Relaxed structures: Co4Al3Fe

The Al and Fe atoms of Co4Al3Fe were arranged in different patterns on the sites that they share. All patterns used one cell of 16 atoms with 8 of these sites, and the atoms and the lattice relaxed.

Co4Al3Fe (P4/mmm), P4/mmm order with 50% unlike pairs, spin-polarized, relaxed in PBE (VASP):
{"group": "P4/mmm", "cell": {"a": 4.025, "c": 5.711}, "sites": [["Al", "1a", 0, 0, 0], ["Al", "1b", 0, 0, 0.5], ["Al", "1c", 0.5, 0.5, 0], ["Co", "4i", 0, 0.5, 0.2533], ["Fe", "1d", 0.5, 0.5, 0.5]]}

Co4Al3Fe (P4/mmm), P4/mmm order with 33% unlike pairs, spin-polarized, relaxed in PBE (VASP):
{"group": "P4/mmm", "cell": {"a": 5.682, "c": 2.872}, "sites": [["Al", "1c", 0.5, 0.5, 0], ["Al", "2f", 0, 0.5, 0], ["Co", "4k", 0.2462, 0.2462, 0.5], ["Fe", "1a", 0, 0, 0]]}
